Orthorhombic W3MoO12 from first principles

The starting structure is that of WO3 (Pm-3m), with 1/4 of the W replaced by Mo in one ordered arrangement.

Method
Structure relaxed by LDA in the program VASP. Relaxed separately: the machine-learned potential PET-OMat-S.

Computing times, on virtual CPUs of a shared server
Method | k-points | One run
LDA (VASP) | 4×4×7 | 4 min on 2 CPUs
PET-OMat-S | n/a | under 1 s on 1 CPU
One run is the wall time to compute the 16-atom cell from scratch, at fixed geometry with those k-points, plus any analysis of its bands, orbitals and charges, which differs between methods.

A machine-learned potential finds that this structure, once disturbed, distorts and gains at least 12 meV per atom. Spin-orbit coupling is left out of the properties listed below, though the crystal holds W.

Properties
Method | Band gap (eV) | Formation energy (eV/atom) | Volume per atom (Å³) | Bulk modulus (GPa)
LDA | 0.19 | −2.413 | 13.56 | n/a
PET-OMat-S | n/a | n/a | 14.24 | 213

The LDA gap is so narrow that the bands may be crossed or inverted.

Stability
At 0 K, PET-OMat-S finds it unstable, with imaginary vibration at the zone centre (down to 308i cm⁻¹).

Structure
The crystal is orthorhombic (Cmmm). Its primitive cell in POSCAR format:
W3MoO12
1.0
0 3.7856 -7.5712
0 3.7856 7.5712
3.7858 0 0
O Mo W
12 1 3
Direct
0.5 0 0
0.6251 0.3749 0
0.7506 0.2494 0.5
0.249 0.249 0
0.3749 0.6251 0
0.5 0.5 0.5
0 0.5 0
0.1245 0.8755 0
0.2494 0.7506 0.5
0.751 0.751 0
0.8755 0.1245 0
0 0 0.5
0 0 0
0.7505 0.2495 0
0.5 0.5 0
0.2495 0.7505 0

Mo has 6 O at 1.89 Å; W has 6 O at 1.89 to 1.90 Å.